Relaxed structures: SnCSi2O8

Hydrostatic pressure was applied to SnCSi2O8. The atoms and the lattice relaxed at each pressure.

SnCSi2O8 (P3m1), at 1.5 GPa, relaxed in PBEsol:
{"group": "P3m1", "cell": {"a": 5.259, "c": 8.663}, "sites": [["C", "1a", 0, 0, 0.0803], ["O", "1a", 0, 0, 0.2381], ["O", "1b", "1/3", "2/3", 0.7294], ["O", "3d", 0.1417, 0.2834, 0.0295], ["O", "3d", 0.1665, 0.3329, 0.4835], ["Si", "1a", 0, 0, 0.4216], ["Si", "1b", "1/3", "2/3", 0.5437], ["Sn", "1b", "1/3", "2/3", 0.9479]]}

SnCSi2O8 (P3m1), at 3 GPa, relaxed in PBEsol:
{"group": "P3m1", "cell": {"a": 5.24, "c": 8.64}, "sites": [["C", "1a", 0, 0, 0.0803], ["O", "1a", 0, 0, 0.2381], ["O", "1b", "1/3", "2/3", 0.7293], ["O", "3d", 0.1419, 0.2837, 0.0297], ["O", "3d", 0.1664, 0.3329, 0.4835], ["Si", "1a", 0, 0, 0.4215], ["Si", "1b", "1/3", "2/3", 0.5437], ["Sn", "1b", "1/3", "2/3", 0.9475]]}

SnCSi2O8 (P3m1), at 4.5 GPa, relaxed in PBEsol:
{"group": "P3m1", "cell": {"a": 5.221, "c": 8.618}, "sites": [["C", "1a", 0, 0, 0.0803], ["O", "1a", 0, 0, 0.2381], ["O", "1b", "1/3", "2/3", 0.7292], ["O", "3d", 0.1421, 0.2841, 0.0299], ["O", "3d", 0.1664, 0.3328, 0.4835], ["Si", "1a", 0, 0, 0.4213], ["Si", "1b", "1/3", "2/3", 0.5436], ["Sn", "1b", "1/3", "2/3", 0.9471]]}

SnCSi2O8 (P3m1), at 6 GPa, relaxed in PBEsol:
{"group": "P3m1", "cell": {"a": 5.202, "c": 8.599}, "sites": [["C", "1a", 0, 0, 0.0804], ["O", "1a", 0, 0, 0.2381], ["O", "1b", "1/3", "2/3", 0.729], ["O", "3d", 0.1423, 0.2845, 0.0302], ["O", "3d", 0.1664, 0.3327, 0.4835], ["Si", "1a", 0, 0, 0.4212], ["Si", "1b", "1/3", "2/3", 0.5436], ["Sn", "1b", "1/3", "2/3", 0.9467]]}
